Relaxed structures: Ti4GaC2As

Films of Ti4GaC2As with (11-20) faces were cut to different thicknesses. Each has the bulk's composition, and bare surfaces. Indices refer to the conventional cell of the ordered crystal (P-6m2). The in-plane lattice was held at the bulk's, and all atoms relaxed.

Ti4GaC2As (P-6m2), relaxed in PBEsol:
{"group": "P-6m2", "cell": {"a": 3.09, "c": 12.712}, "sites": [["As", "1d", "1/3", "2/3", 0.5], ["C", "2i", "2/3", "1/3", 0.2582], ["Ga", "1a", 0, 0, 0], ["Ti", "2g", 0, 0, 0.3485], ["Ti", "2h", "1/3", "2/3", 0.1704]]}

The (11-20) surface of Ti4GaC2As (P-6m2), 4.6 Å film, relaxed in r2SCAN:
24
Lattice="12.67 0 0 0 5.4262 0 0 0 16.091" pbc="T T F"
As 6.335 1.255 6.082
Ti 4.396 2.813 6.536
Ti 8.274 2.813 6.536
Ti 2.22 0.763 6.631
Ti 10.45 0.763 6.631
C 3.358 4.552 6.608
C 9.312 4.552 6.608
Ga 0 2.37 6.709
Ti 4.591 0.049 8.046
Ti 8.079 0.049 8.046
C 3.37 1.815 8.046
C 9.3 1.815 8.046
Ti 2.175 3.638 8.046
As 6.335 3.615 8.046
Ti 10.495 3.638 8.046
Ga 0 5.307 8.046
Ga 0 2.37 9.382
Ti 2.22 0.763 9.46
Ti 10.45 0.763 9.46
C 3.358 4.552 9.483
C 9.312 4.552 9.483
Ti 4.396 2.813 9.555
Ti 8.274 2.813 9.555
As 6.335 1.255 10.009

The (11-20) surface of Ti4GaC2As (P-6m2), 4.6 Å film, relaxed in PBEsol:
24
Lattice="12.7118 0 0 0 5.3523 0 0 0 16.091" pbc="T T F"
As 6.356 1.219 6.209
Ti 4.387 2.763 6.548
Ti 8.325 2.763 6.548
Ti 2.213 0.758 6.646
Ti 10.499 0.758 6.646
C 3.366 4.495 6.601
C 9.345 4.495 6.601
Ga 0 2.398 6.71
Ti 4.597 0.05 8.046
Ti 8.115 0.05 8.046
C 3.355 1.785 8.046
C 9.356 1.785 8.046
As 6.356 3.518 8.046
Ti 2.202 3.596 8.046
Ti 10.51 3.596 8.046
Ga 0 5.198 8.046
Ti 2.213 0.758 9.445
Ti 10.499 0.758 9.445
Ga 0 2.398 9.381
Ti 4.387 2.763 9.543
Ti 8.325 2.763 9.543
C 3.366 4.495 9.49
C 9.345 4.495 9.49
As 6.356 1.219 9.882

The (11-20) surface of Ti4GaC2As (P-6m2), 6.2 Å film, relaxed in r2SCAN:
32
Lattice="12.67 0 0 0 5.4262 0 0 0 17.6365" pbc="T T F"
As 6.335 1.202 6.099
Ti 4.403 2.828 6.511
Ti 8.267 2.828 6.511
Ti 2.207 0.779 6.604
Ti 10.463 0.779 6.604
C 3.293 4.534 6.614
C 9.377 4.534 6.614
Ga 0 2.333 7.05
As 6.335 3.643 7.888
Ga 0 5.254 7.907
Ti 4.556 0.059 7.959
Ti 8.114 0.059 7.959
C 3.392 1.846 7.98
C 9.278 1.846 7.98
Ti 2.204 3.635 8.1
Ti 10.466 3.635 8.1
Ti 2.204 0.922 9.536
Ti 10.466 0.922 9.536
As 6.335 0.93 9.749
Ga 0 2.541 9.73
Ti 4.556 2.772 9.678
Ti 8.114 2.772 9.678
C 3.392 4.559 9.656
C 9.278 4.559 9.656
Ga 0 5.046 10.587
C 3.293 1.821 11.023
C 9.377 1.821 11.023
Ti 2.207 3.492 11.033
Ti 10.463 3.492 11.033
Ti 4.403 0.115 11.126
Ti 8.267 0.115 11.126
As 6.335 3.915 11.538

The (11-20) surface of Ti4GaC2As (P-6m2), 6.2 Å film, relaxed in PBEsol:
32
Lattice="12.7118 0 0 0 5.3523 0 0 0 17.6365" pbc="T T F"
As 6.356 1.182 6.236
Ti 4.393 2.784 6.533
Ti 8.319 2.784 6.533
Ti 2.216 0.783 6.614
Ti 10.495 0.783 6.614
C 3.289 4.473 6.616
C 9.423 4.473 6.616
Ga 0 2.33 7.051
As 6.356 3.569 7.9
Ga 0 5.182 7.905
Ti 4.547 0.049 7.982
Ti 8.165 0.049 7.982
C 3.383 1.819 7.998
C 9.329 1.819 7.998
Ti 2.211 3.585 8.111
Ti 10.501 3.585 8.111
Ti 2.211 0.909 9.526
Ti 10.501 0.909 9.526
C 3.383 4.495 9.639
C 9.329 4.495 9.639
As 6.356 0.893 9.737
Ga 0 2.506 9.731
Ti 4.547 2.725 9.655
Ti 8.165 2.725 9.655
Ga 0 5.006 10.586
C 3.289 1.797 11.02
C 9.423 1.797 11.02
Ti 2.216 3.459 11.022
Ti 10.495 3.459 11.022
Ti 4.393 0.108 11.104
Ti 8.319 0.108 11.104
As 6.356 3.858 11.401

The (11-20) surface of Ti4GaC2As (P-6m2), 7.7 Å film, relaxed in r2SCAN:
40
Lattice="12.67 0 0 0 5.4262 0 0 0 19.182" pbc="T T F"
As 6.335 1.257 5.981
Ti 4.385 2.81 6.481
Ti 8.285 2.81 6.481
C 3.291 4.534 6.6
C 9.379 4.534 6.6
Ti 2.173 0.761 6.659
Ti 10.497 0.761 6.659
Ga 0 2.345 7.028
As 6.335 3.619 7.848
Ti 4.558 0.034 7.951
Ti 8.112 0.034 7.951
C 3.381 1.822 7.978
C 9.289 1.822 7.978
Ti 2.22 3.63 8.082
Ti 10.45 3.63 8.082
Ga 0 5.323 8.182
Ti 2.241 0.924 9.591
As 6.335 0.913 9.591
Ti 10.429 0.924 9.591
Ga 0 2.713 9.591
Ti 4.522 2.721 9.591
Ti 8.148 2.721 9.591
C 3.417 4.557 9.591
C 9.253 4.557 9.591
Ga 0 5.323 11
Ti 2.22 3.63 11.1
Ti 10.45 3.63 11.1
Ti 4.558 0.034 11.231
Ti 8.112 0.034 11.231
C 3.381 1.822 11.204
C 9.289 1.822 11.204
As 6.335 3.619 11.334
Ga 0 2.345 12.154
Ti 2.173 0.761 12.523
Ti 10.497 0.761 12.523
C 3.291 4.534 12.582
C 9.379 4.534 12.582
Ti 4.385 2.81 12.701
Ti 8.285 2.81 12.701
As 6.335 1.257 13.201

The (11-20) surface of Ti4GaC2As (P-6m2), 7.7 Å film, relaxed in PBEsol:
40
Lattice="12.7118 0 0 0 5.3523 0 0 0 19.182" pbc="T T F"
As 6.356 1.248 6.143
Ti 4.352 2.759 6.505
Ti 8.359 2.759 6.505
C 3.292 4.478 6.611
C 9.42 4.478 6.611
Ti 2.176 0.763 6.674
Ti 10.536 0.763 6.674
Ga 0 2.372 7.013
As 6.356 3.53 7.851
Ti 4.555 0.03 7.966
Ti 8.157 0.03 7.966
C 3.365 1.794 8.006
C 9.347 1.794 8.006
Ti 2.226 3.582 8.097
Ti 10.485 3.582 8.097
Ga 0 5.252 8.168
Ti 2.246 0.901 9.591
As 6.356 0.873 9.591
Ti 10.465 0.901 9.591
Ga 0 2.675 9.591
Ti 4.513 2.682 9.591
Ti 8.198 2.682 9.591
C 3.418 4.491 9.591
C 9.294 4.491 9.591
Ga 0 5.252 11.014
Ti 2.226 3.582 11.085
Ti 10.485 3.582 11.085
Ti 4.555 0.03 11.216
Ti 8.157 0.03 11.216
C 3.365 1.794 11.176
C 9.347 1.794 11.176
As 6.356 3.53 11.331
Ga 0 2.372 12.169
Ti 2.176 0.763 12.508
Ti 10.536 0.763 12.508
C 3.292 4.478 12.571
C 9.42 4.478 12.571
Ti 4.352 2.759 12.677
Ti 8.359 2.759 12.677
As 6.356 1.248 13.039
